Relaxed structures: GaAlO3

In GaAlO3, every Al atom was replaced by Sc, In or Lu. Each began in the structure of GaAlO3, and the atoms and the lattice relaxed within its symmetry.

GaScO3 (Cm), relaxed in PBE:
{"group": "Cm", "cell": {"a": 12.832, "b": 3.2, "c": 6.09, "beta": 104.51}, "sites": [["Ga", "2a", 0.3424, 0, 0.689], ["Ga", "2a", 0.4068, 0.5, 0.2045], ["O", "2a", 0.1627, 0, 0.109], ["O", "2a", 0.1818, 0, 0.5685], ["O", "2a", 0.3324, 0.5, 0.4389], ["O", "2a", 0.3388, 0.5, 0.8907], ["O", "2a", 0.4893, 0, 0.2538], ["O", "2a", 0.4977, 0, 0.7425], ["Sc", "2a", 0.0878, 0, 0.7879], ["Sc", "2a", 0.1603, 0.5, 0.3152]]}

GaLuO3 (Imm2), unstable to distortion according to a learned potential, relaxed in PBE:
{"group": "Imm2", "cell": {"a": 3.259, "b": 11.351, "c": 6.256}, "sites": [["Ga", "2a", 0, 0, 0.3367], ["Ga", "2b", 0, 0.5, 0.3648], ["Lu", "4d", 0, 0.2122, 0.6129], ["O", "2a", 0, 0, 0.0454], ["O", "2a", 0, 0, 0.6405], ["O", "4d", 0, 0.33, 0.3318], ["O", "4d", 0, 0.3666, 0.8617]]}

GaScO3 (Cm), held on the lattice of GaAlO3, relaxed in PBE:
{"group": "Cm", "cell": {"a": 12.219, "b": 3.009, "c": 5.77, "beta": 103.76}, "sites": [["Ga", "2a", 0.337, 0, 0.6904], ["Ga", "2a", 0.4067, 0.5, 0.1996], ["O", "2a", 0.178, 0, 0.5407], ["O", "2a", 0.1801, 0, 0.0791], ["O", "2a", 0.3222, 0.5, 0.8948], ["O", "2a", 0.3394, 0.5, 0.4546], ["O", "2a", 0.4946, 0, 0.805], ["O", "2a", 0.4955, 0, 0.2852], ["Sc", "2a", 0.0835, 0, 0.7639], ["Sc", "2a", 0.163, 0.5, 0.2866]]}
